Relaxed structures: GaSe

Sheets with different numbers of (0001) layers were taken from layered GaSe, stacked as in the bulk. Each sheet stands free in vacuum, and its atoms and in-plane lattice relaxed.

A sheet of GaSe (P63/mmc), 3 layers, relaxed in PBE+D3(BJ) (VASP):
12
Lattice="3.7696 0 0 -1.8848 3.2646 0 0 0 33.7492" pbc="T T F"
Se 0 2.176 6.489
Ga 1.885 1.088 7.674
Ga 1.885 1.088 10.119
Se 0 2.176 11.301
Se 1.885 1.088 14.472
Ga 0 2.176 15.653
Ga 0 2.176 18.096
Se 1.885 1.088 19.277
Se 0 2.176 22.448
Ga 1.885 1.088 23.63
Ga 1.885 1.088 26.076
Se 0 2.176 27.26
